Relaxed structures: SnSiWO6

A uniaxial stress strained SnSiWO6 along [0001]. Positive strain is tensile. Indices refer to the conventional cell of the ordered crystal (R3). The atoms and the rest of the lattice relaxed, so that the only stress is the imposed one.

SnSiWO6 (R3), relaxed in PBE (VASP):
{"group": "R3", "cell": {"a": 5.479, "c": 13.848}, "sites": [["O", "9b", 0.0558, 0.4729, 0.9426], ["O", "9b", 0.138, 0.7972, 0.0979], ["Si", "3a", 0, 0, 0.3622], ["Sn", "3a", 0, 0, 0.6855], ["W", "3a", 0, 0, 0.1647]]}

SnSiWO6 (R3), +0.5% uniaxial strain along [0001], relaxed in PBE (VASP):
{"group": "R3", "cell": {"a": 5.474, "c": 13.914}, "sites": [["O", "9b", 0.0555, 0.4735, 0.9426], ["O", "9b", 0.1391, 0.7983, 0.098], ["Si", "3a", 0, 0, 0.3619], ["Sn", "3a", 0, 0, 0.6853], ["W", "3a", 0, 0, 0.1648]]}

SnSiWO6 (R3), +1% uniaxial strain along [0001], relaxed in PBE (VASP):
{"group": "R3", "cell": {"a": 5.468, "c": 13.983}, "sites": [["O", "9b", 0.0552, 0.474, 0.9426], ["O", "9b", 0.1402, 0.7995, 0.0982], ["Si", "3a", 0, 0, 0.3616], ["Sn", "3a", 0, 0, 0.685], ["W", "3a", 0, 0, 0.165]]}

SnSiWO6 (R3), +1.5% uniaxial strain along [0001], relaxed in PBE (VASP):
{"group": "R3", "cell": {"a": 5.462, "c": 14.052}, "sites": [["O", "9b", 0.055, 0.4744, 0.9427], ["O", "9b", 0.1411, 0.8005, 0.0983], ["Si", "3a", 0, 0, 0.3613], ["Sn", "3a", 0, 0, 0.6848], ["W", "3a", 0, 0, 0.1651]]}

SnSiWO6 (R3), +1.5% uniaxial strain along [0001], other dimensions held, relaxed in PBE (VASP):
{"group": "R3", "cell": {"a": 5.48, "c": 14.052}, "sites": [["O", "9b", 0.0554, 0.4768, 0.9428], ["O", "9b", 0.1418, 0.8017, 0.0983], ["Si", "3a", 0, 0, 0.3614], ["Sn", "3a", 0, 0, 0.6845], ["W", "3a", 0, 0, 0.1649]]}
